Computed properties of Sn3WSe8 (R-3m)

This crystal was derived from TeSe2 (R-3m) by replacing 25% of the Te by W in an ordered pattern, then replacing Te by Sn.

How was it computed?
The geometry is from r2SCAN+rVV10 (VASP, 450 eV cutoff) under symmetry constraints. Single-point runs followed with the hybrid HSE06 (VASP) and rMS-RPBEl (VASP). Values from rev-vdW-DF2 (VASP) follow a separate relaxation.

Computing times, on virtual CPUs of a shared AMD EPYC server
Method | k-points | One run
r2SCAN+rVV10 (VASP) | 5×5×5 | 3.2 min on 4 CPUs
rev-vdW-DF2 (VASP) | 5×5×5 | 2.2 min on 2 CPUs
rMS-RPBEl (VASP) | 5×5×5 | 2.9 min on 2 CPUs
HSE06 (VASP) | 6×6×6 | 35 min on 16 CPUs
One run is the wall time to compute the 12-atom cell from scratch, at fixed geometry with those k-points, plus any analysis of its bands, orbitals and charges, which differs between methods. HSE06 (VASP) takes its exact exchange from every second k-point along each axis.

HSE06 tends to make a metal's bands too wide and its moments too large, so a GGA is often nearer to measurement. rMS-RPBEl is a regularised meta-GGA “made simple”, meant for molecules on metals. The density of states is a broadened average over interpolated bands, and can be 20% or more from the value at the Fermi level itself. A review of the runs doubts the density of states, as the average over energy may be far from the value at the Fermi level itself, and can even change the other way.

Where are the atoms?
Trigonal, R-3m (No. 166, hexagonal axes), with a = 7.645 Å, c = 18.463 Å
Se 18h (0.1550, 0.3101, 0.0817), 6c (0, 0, 0.2467)
W 3a (0, 0, 0)
Sn 9e (0, 1/2, 0)

What does the calculation predict?
Property | r2SCAN+rVV10 | HSE06 | rev-vdW-DF2 | rMS-RPBEl
Formation energy (eV/atom) | −0.361 | n/a | −0.289 | n/a
Volume per atom (Å³) | 25.96 | n/a | 25.85 | n/a
Density of states within 0.4 eV of E_F (states/eV per atom) | 0.41 | 0.29 | 0.53 | 0.45

It has no band gap in r2SCAN+rVV10, and the states at the Fermi level are mainly W d and Se p. It has none in HSE06 either.